Relaxed structures: GaAlN2

The Al and Ga atoms of GaAlN2 were arranged in different patterns on the sites that they share. All patterns used one cell of 12 atoms with 6 of these sites, and the atoms and the lattice relaxed.

GaAlN2 (Cm), Cm order with 50% unlike pairs, relaxed in PBEsol (VASP):
{"group": "Cm", "cell": {"a": 11.551, "b": 3.147, "c": 7.457, "beta": 104.98}, "sites": [["Al", "2a", 0.0555, 0.5, 0.11], ["Al", "2a", 0.1104, 0.5, 0.7253], ["Al", "2a", 0.2752, 0, 0.0552], ["Ga", "2a", 0.2215, 0, 0.4447], ["Ga", "2a", 0.3886, 0.5, 0.7806], ["Ga", "2a", 0.4453, 0.5, 0.3877], ["N", "2a", 0.0181, 0, 0.6549], ["N", "2a", 0.0705, 0, 0.2549], ["N", "2a", 0.1808, 0.5, 0.9854], ["N", "2a", 0.2339, 0.5, 0.6], ["N", "2a", 0.3468, 0, 0.3139], ["N", "2a", 0.4033, 0, 0.9374]]}

GaAlN2 (Cm), Cm order with 56% unlike pairs, relaxed in PBEsol (VASP):
{"group": "Cm", "cell": {"a": 11.552, "b": 3.147, "c": 7.457, "beta": 104.98}, "sites": [["Al", "2a", 0.0533, 0.5, 0.1153], ["Al", "2a", 0.1088, 0.5, 0.7256], ["Al", "2a", 0.2176, 0, 0.4494], ["Ga", "2a", 0.2733, 0, 0.0592], ["Ga", "2a", 0.3865, 0.5, 0.7804], ["Ga", "2a", 0.4424, 0.5, 0.3919], ["N", "2a", 0.017, 0, 0.6572], ["N", "2a", 0.0703, 0, 0.2627], ["N", "2a", 0.1743, 0.5, 0.985], ["N", "2a", 0.2313, 0.5, 0.5966], ["N", "2a", 0.3425, 0, 0.326], ["N", "2a", 0.4035, 0, 0.9374]]}

GaAlN2 (Cm), Cm order with 44% unlike pairs, relaxed in PBEsol (VASP):
{"group": "Cm", "cell": {"a": 11.551, "b": 3.147, "c": 7.457, "beta": 104.95}, "sites": [["Al", "2a", 0.1072, 0.5, 0.7274], ["Al", "2a", 0.275, 0, 0.0565], ["Al", "2a", 0.385, 0.5, 0.7827], ["Ga", "2a", 0.0532, 0.5, 0.1113], ["Ga", "2a", 0.2199, 0, 0.4502], ["Ga", "2a", 0.4415, 0.5, 0.3938], ["N", "2a", 0.0126, 0, 0.6622], ["N", "2a", 0.0679, 0, 0.2658], ["N", "2a", 0.1824, 0.5, 0.9854], ["N", "2a", 0.234, 0.5, 0.6067], ["N", "2a", 0.3437, 0, 0.316], ["N", "2a", 0.3983, 0, 0.9288]]}
